Relaxed structures: Cu2ZnGeSe4

In Cu2ZnGeSe4, one Cu atom in 8 was replaced by Ga or Sn. All runs used one cell of 32 atoms, in which the atoms and the lattice relaxed.

Ga substituting for Cu in Cu2ZnGeSe4 (I-42m), 1 in 8, relaxed in r2SCAN:
{"group": "I-4", "cell": {"a": 7.992, "c": 22.461}, "sites": [["Cu", "2a", 0, 0, 0], ["Cu", "2b", 0, 0, 0.5], ["Cu", "2c", 0, 0.5, 0.25], ["Cu", "4e", 0, 0, 0.2456], ["Cu", "4f", 0, 0.5, 0.0021], ["Ga", "2d", 0, 0.5, 0.75], ["Ge", "8g", 0.2427, 0.2475, 0.1238], ["Se", "8g", 0.0001, 0.7488, 0.9417], ["Se", "8g", 0.0011, 0.7523, 0.4399], ["Se", "8g", 0.0034, 0.7473, 0.1898], ["Se", "8g", 0.0067, 0.7551, 0.6898], ["Zn", "8g", 0.2415, 0.7521, 0.122]]}

Ga substituting for Cu in Cu2ZnGeSe4 (I-42m), 1 in 8, relaxed in PBEsol:
{"group": "I-4", "cell": {"a": 7.958, "c": 22.239}, "sites": [["Cu", "2a", 0, 0, 0], ["Cu", "2b", 0, 0, 0.5], ["Cu", "2c", 0, 0.5, 0.25], ["Cu", "4e", 0, 0, 0.2457], ["Cu", "4f", 0, 0.5, 0.0023], ["Ga", "2d", 0, 0.5, 0.75], ["Ge", "8g", 0.2422, 0.2474, 0.1234], ["Se", "8g", 0.0008, 0.2476, 0.4407], ["Se", "8g", 0.0018, 0.2515, 0.9427], ["Se", "8g", 0.0042, 0.7472, 0.1906], ["Se", "8g", 0.006, 0.7573, 0.6896], ["Zn", "8g", 0.242, 0.7524, 0.1222]]}

Ga substituting for Cu in Cu2ZnGeSe4 (I-42m), 1 in 8, relaxed in r2SCAN+rVV10:
{"group": "I-4", "cell": {"a": 7.957, "c": 22.333}, "sites": [["Cu", "2a", 0, 0, 0], ["Cu", "2b", 0, 0, 0.5], ["Cu", "2c", 0, 0.5, 0.25], ["Cu", "4e", 0, 0, 0.2457], ["Cu", "4f", 0, 0.5, 0.0023], ["Ga", "2d", 0, 0.5, 0.75], ["Ge", "8g", 0.2426, 0.2473, 0.1241], ["Se", "8g", 0.0004, 0.7486, 0.9419], ["Se", "8g", 0.0015, 0.7525, 0.4399], ["Se", "8g", 0.0043, 0.7473, 0.1899], ["Se", "8g", 0.0073, 0.7555, 0.6897], ["Zn", "8g", 0.2417, 0.7522, 0.1218]]}

Sn substituting for Cu in Cu2ZnGeSe4 (I-42m), 1 in 8, relaxed in r2SCAN:
{"group": "I-4", "cell": {"a": 7.998, "c": 22.906}, "sites": [["Cu", "2a", 0, 0, 0], ["Cu", "2b", 0, 0, 0.5], ["Cu", "2c", 0, 0.5, 0.25], ["Cu", "4e", 0, 0, 0.2462], ["Cu", "4f", 0, 0.5, 0.5053], ["Ge", "8g", 0.2401, 0.2575, 0.1207], ["Se", "8g", 0.0005, 0.2528, 0.189], ["Se", "8g", 0.0012, 0.7435, 0.4449], ["Se", "8g", 0.0026, 0.2167, 0.6775], ["Se", "8g", 0.0046, 0.7536, 0.9396], ["Sn", "2d", 0, 0.5, 0.75], ["Zn", "8g", 0.2388, 0.7465, 0.1201]]}

Sn substituting for Cu in Cu2ZnGeSe4 (I-42m), 1 in 8, relaxed in PBEsol:
{"group": "I-4", "cell": {"a": 7.97, "c": 22.625}, "sites": [["Cu", "2a", 0, 0, 0], ["Cu", "2b", 0, 0, 0.5], ["Cu", "2c", 0, 0.5, 0.25], ["Cu", "4e", 0, 0, 0.2454], ["Cu", "4f", 0, 0.5, 0.5054], ["Ge", "8g", 0.24, 0.2573, 0.1207], ["Se", "8g", 0.0004, 0.2562, 0.4458], ["Se", "8g", 0.0008, 0.7467, 0.19], ["Se", "8g", 0.0012, 0.2144, 0.6783], ["Se", "8g", 0.0026, 0.7537, 0.9404], ["Sn", "2d", 0, 0.5, 0.75], ["Zn", "8g", 0.239, 0.7463, 0.1203]]}

Sn substituting for Cu in Cu2ZnGeSe4 (I-42m), 1 in 8, relaxed in r2SCAN+rVV10:
{"group": "I-4", "cell": {"a": 7.961, "c": 22.788}, "sites": [["Cu", "2a", 0, 0, 0], ["Cu", "2b", 0, 0, 0.5], ["Cu", "2c", 0, 0.5, 0.25], ["Cu", "4e", 0, 0, 0.2462], ["Cu", "4f", 0, 0.5, 0.5057], ["Ge", "8g", 0.2397, 0.2579, 0.1207], ["Se", "8g", 0.0002, 0.2528, 0.1892], ["Se", "8g", 0.0008, 0.7432, 0.4451], ["Se", "8g", 0.0022, 0.2163, 0.6774], ["Se", "8g", 0.0047, 0.754, 0.9395], ["Sn", "2d", 0, 0.5, 0.75], ["Zn", "8g", 0.2384, 0.7466, 0.12]]}
